Relaxed structures: SnO2

The amount of Na in SnO2 was varied, by putting it in place of one Sn atom in cells of 48, 24 and 12 atoms. In each cell the atoms and the lattice relaxed.

Na substituting for Sn in SnO2 (P42/mnm), 6.25% Na, spin-polarized, relaxed in r2SCAN:
{"group": "Fmmm", "cell": {"a": 12.812, "b": 13.557, "c": 13.58}, "sites": [["Na", "4a", 0, 0, 0], ["O", "8h", 0, 0.1491, 0.5], ["O", "8h", 0, 0.1603, 0], ["O", "16k", 0.25, 0.0976, 0.25], ["O", "16m", 0, 0.0966, 0.2493], ["O", "16n", 0.1244, 0, 0.4034], ["O", "16n", 0.136, 0, 0.1028], ["O", "16o", 0.2492, 0.153, 0], ["O", "32p", 0.1253, 0.2482, 0.3466], ["Sn", "4b", 0, 0, 0.5], ["Sn", "8c", 0, 0.25, 0.25], ["Sn", "8f", 0.25, 0.25, 0.25], ["Sn", "8g", 0.2483, 0, 0.5], ["Sn", "16n", 0.1252, 0, 0.2533], ["Sn", "16o", 0.1236, 0.249, 0.5]]}

Na substituting for Sn in SnO2 (P42/mnm), 6.25% Na, spin-polarized, relaxed in PBEsol:
{"group": "Fmmm", "cell": {"a": 12.873, "b": 13.555, "c": 13.608}, "sites": [["Na", "4a", 0, 0, 0], ["O", "8i", 0, 0, 0.1604], ["O", "8i", 0, 0, 0.3504], ["O", "16j", 0.25, 0.25, 0.0979], ["O", "16m", 0, 0.2498, 0.4031], ["O", "16n", 0.2496, 0, 0.1538], ["O", "16o", 0.1246, 0.0968, 0.5], ["O", "16o", 0.1363, 0.1028, 0], ["O", "32p", 0.1251, 0.1535, 0.2511], ["Sn", "4b", 0, 0, 0.5], ["Sn", "8c", 0, 0.25, 0.25], ["Sn", "8f", 0.25, 0.25, 0.25], ["Sn", "8g", 0.2499, 0, 0], ["Sn", "16n", 0.1244, 0, 0.2516], ["Sn", "16o", 0.1249, 0.2485, 0.5]]}

Na substituting for Sn in SnO2 (P42/mnm), 6.25% Na, spin-polarized, relaxed in r2SCAN+D3(BJ):
{"group": "Fmmm", "cell": {"a": 12.793, "b": 13.516, "c": 13.537}, "sites": [["Na", "4a", 0, 0, 0], ["O", "8h", 0, 0.1493, 0.5], ["O", "8h", 0, 0.1598, 0], ["O", "16k", 0.25, 0.0976, 0.25], ["O", "16m", 0, 0.0968, 0.2493], ["O", "16n", 0.1244, 0, 0.4034], ["O", "16n", 0.1355, 0, 0.1026], ["O", "16o", 0.2492, 0.153, 0], ["O", "32p", 0.1253, 0.2483, 0.3467], ["Sn", "4b", 0, 0, 0.5], ["Sn", "8c", 0, 0.25, 0.25], ["Sn", "8f", 0.25, 0.25, 0.25], ["Sn", "8g", 0.2485, 0, 0.5], ["Sn", "16n", 0.1251, 0, 0.2531], ["Sn", "16o", 0.1237, 0.249, 0.5]]}

Na substituting for Sn in SnO2 (P42/mnm), 6.25% Na, spin-polarized, relaxed in HSE06:
{"group": "Fmmm", "cell": {"a": 12.759, "b": 13.532, "c": 13.629}, "sites": [["Na", "4a", 0, 0, 0], ["O", "8h", 0, 0.1485, 0.5], ["O", "8h", 0, 0.1609, 0], ["O", "16k", 0.25, 0.097, 0.25], ["O", "16m", 0, 0.0961, 0.2488], ["O", "16n", 0.124, 0, 0.4038], ["O", "16n", 0.1368, 0, 0.1029], ["O", "16o", 0.2493, 0.1528, 0], ["O", "32p", 0.1254, 0.248, 0.3462], ["Sn", "4b", 0, 0, 0.5], ["Sn", "8c", 0, 0.25, 0.25], ["Sn", "8f", 0.25, 0.25, 0.25], ["Sn", "8g", 0.2464, 0, 0.5], ["Sn", "16n", 0.1253, 0, 0.255], ["Sn", "16o", 0.1232, 0.2492, 0.5]]}

Na substituting for Sn in SnO2 (P42/mnm), 12.5% Na, spin-polarized, relaxed in r2SCAN:
{"group": "Immm", "cell": {"a": 6.76, "b": 6.801, "c": 12.998}, "sites": [["Na", "2a", 0, 0, 0], ["O", "4g", 0, 0.3275, 0], ["O", "4h", 0, 0.3072, 0.5], ["O", "8l", 0, 0.3045, 0.2493], ["O", "8m", 0.1928, 0, 0.3757], ["O", "8m", 0.2029, 0, 0.1366], ["Sn", "2c", 0, 0, 0.5], ["Sn", "4i", 0, 0, 0.252], ["Sn", "4j", 0, 0.5, 0.1285], ["Sn", "4j", 0, 0.5, 0.3752]]}

Na substituting for Sn in SnO2 (P42/mnm), 12.5% Na, spin-polarized, relaxed in r2SCAN+D3(BJ):
{"group": "Immm", "cell": {"a": 6.742, "b": 6.779, "c": 12.976}, "sites": [["Na", "2a", 0, 0, 0], ["O", "4g", 0, 0.3268, 0], ["O", "4h", 0, 0.307, 0.5], ["O", "8l", 0, 0.3044, 0.2494], ["O", "8m", 0.1929, 0, 0.3756], ["O", "8m", 0.2026, 0, 0.1362], ["Sn", "2c", 0, 0, 0.5], ["Sn", "4i", 0, 0, 0.2519], ["Sn", "4j", 0, 0.5, 0.1285], ["Sn", "4j", 0, 0.5, 0.3753]]}

Na substituting for Sn in SnO2 (P42/mnm), 12.5% Na, spin-polarized, relaxed in HSE06:
{"group": "Immm", "cell": {"a": 6.774, "b": 6.781, "c": 12.973}, "sites": [["Na", "2a", 0, 0, 0], ["O", "4g", 0, 0.3297, 0], ["O", "4h", 0, 0.3081, 0.5], ["O", "8l", 0, 0.305, 0.2503], ["O", "8m", 0.1926, 0, 0.376], ["O", "8m", 0.1997, 0, 0.1365], ["Sn", "2c", 0, 0, 0.5], ["Sn", "4i", 0, 0, 0.2538], ["Sn", "4j", 0, 0.5, 0.1291], ["Sn", "4j", 0, 0.5, 0.3751]]}

Na substituting for Sn in SnO2 (P42/mnm), 25% Na, spin-polarized, relaxed in r2SCAN+D3(BJ):
{"group": "Immm", "cell": {"a": 6.543, "b": 6.753, "c": 6.963}, "sites": [["Na", "2a", 0, 0, 0], ["O", "4i", 0, 0, 0.3132], ["O", "4j", 0, 0.5, 0.1913], ["O", "8n", 0.2212, 0.2939, 0.5], ["Sn", "2b", 0, 0.5, 0.5], ["Sn", "4f", 0.2417, 0.5, 0]]}
